Relaxed structures: HfSiO4

Biaxial strain was applied to HfSiO4 in the (001) plane. Positive strain is tensile. Indices refer to the conventional cell of the ordered crystal (F-43m). The atoms and the rest of the lattice relaxed, so that the only stress is the imposed one.

HfSiO4 (F-43m), -1% biaxial strain in the (001) plane, relaxed in PBE (VASP):
{"group": "I-4m2", "cell": {"a": 5.771, "c": 8.37}, "sites": [["Hf", "2c", 0, 0.5, 0.25], ["O", "8i", 0, 0.2295, 0.3863], ["Si", "2b", 0, 0, 0.5]]}

HfSiO4 (F-43m), +1% biaxial strain in the (001) plane, relaxed in PBE (VASP):
{"group": "I-4m2", "cell": {"a": 5.888, "c": 8.117}, "sites": [["Hf", "2d", 0, 0.5, 0.75], ["O", "8i", 0, 0.2281, 0.6151], ["Si", "2b", 0, 0, 0.5]]}

HfSiO4 (F-43m), +2% biaxial strain in the (001) plane, relaxed in PBE (VASP):
{"group": "I-4m2", "cell": {"a": 5.946, "c": 7.987}, "sites": [["Hf", "2c", 0, 0.5, 0.25], ["O", "8i", 0, 0.2275, 0.3842], ["Si", "2b", 0, 0, 0.5]]}

HfSiO4 (F-43m), +2% biaxial strain in the (001) plane, other dimensions held, relaxed in PBE (VASP):
{"group": "I-4m2", "cell": {"a": 5.946, "c": 8.244}, "sites": [["Hf", "2c", 0, 0.5, 0.25], ["O", "8i", 0, 0.2282, 0.3852], ["Si", "2b", 0, 0, 0.5]]}
